Relaxed structures: Ga5AlSb6

In Ga5AlSb6, every Sb atom was replaced by P or As. Each began in the structure of Ga5AlSb6, and the atoms and the lattice relaxed within its symmetry.

Ga5AlP6 (C222), relaxed in PBE (VASP):
{"group": "C222", "cell": {"a": 5.505, "b": 16.513, "c": 5.505}, "sites": [["Al", "2b", 0, 0.5, 0], ["Ga", "2d", 0, 0, 0.5], ["Ga", "4g", 0, 0.1667, 0], ["Ga", "4h", 0, 0.3333, 0.5], ["P", "4k", 0.25, 0.25, 0.7501], ["P", "8l", 0.2495, 0.4168, 0.2495]]}
